Relaxed structures: Fe3CoPtNi

Biaxial strain was applied to Fe3CoPtNi in the (0001) plane. Positive strain is tensile. The atoms and the rest of the lattice relaxed, so that the only stress is the imposed one.

Fe3CoPtNi (P3m1), spin-polarized, relaxed in LDA (VASP):
{"group": "P3m1", "cell": {"a": 3.962, "c": 4.966}, "sites": [["Co", "1a", 0, 0, 0.7326], ["Fe", "1a", 0, 0, 0.1971], ["Fe", "1b", "1/3", "2/3", 0.0021], ["Fe", "1c", "2/3", "1/3", 0.7951], ["Ni", "1c", "2/3", "1/3", 0.273], ["Pt", "1b", "1/3", "2/3", 0.5]]}

Fe3CoPtNi (P3m1), -0.75% biaxial strain in the (0001) plane, spin-polarized, relaxed in LDA (VASP):
{"group": "P3m1", "cell": {"a": 3.932, "c": 4.988}, "sites": [["Co", "1a", 0, 0, 0.7342], ["Fe", "1a", 0, 0, 0.197], ["Fe", "1b", "1/3", "2/3", 0.0018], ["Fe", "1c", "2/3", "1/3", 0.795], ["Ni", "1c", "2/3", "1/3", 0.2719], ["Pt", "1b", "1/3", "2/3", 0.5002]]}

Fe3CoPtNi (P3m1), -1.5% biaxial strain in the (0001) plane, spin-polarized, relaxed in LDA (VASP):
{"group": "P3m1", "cell": {"a": 3.902, "c": 5.01}, "sites": [["Co", "1a", 0, 0, 0.7353], ["Fe", "1a", 0, 0, 0.1963], ["Fe", "1b", "1/3", "2/3", 0.0014], ["Fe", "1c", "2/3", "1/3", 0.7955], ["Ni", "1c", "2/3", "1/3", 0.2711], ["Pt", "1b", "1/3", "2/3", 0.5004]]}

Fe3CoPtNi (P3m1), -2.25% biaxial strain in the (0001) plane, spin-polarized, relaxed in LDA (VASP) (doubtful):
{"group": "P3m1", "cell": {"a": 3.872, "c": 5.038}, "sites": [["Co", "1a", 0, 0, 0.7368], ["Fe", "1a", 0, 0, 0.1955], ["Fe", "1b", "1/3", "2/3", 0.001], ["Fe", "1c", "2/3", "1/3", 0.7961], ["Ni", "1c", "2/3", "1/3", 0.2701], ["Pt", "1b", "1/3", "2/3", 0.5006]]}

Fe3CoPtNi (P3m1), -2.25% biaxial strain in the (0001) plane, other dimensions held, spin-polarized, relaxed in LDA (VASP):
{"group": "P3m1", "cell": {"a": 3.872, "c": 4.965}, "sites": [["Co", "1a", 0, 0, 0.7363], ["Fe", "1a", 0, 0, 0.1977], ["Fe", "1b", "1/3", "2/3", 0.0008], ["Fe", "1c", "2/3", "1/3", 0.7942], ["Ni", "1c", "2/3", "1/3", 0.2704], ["Pt", "1b", "1/3", "2/3", 0.5006]]}
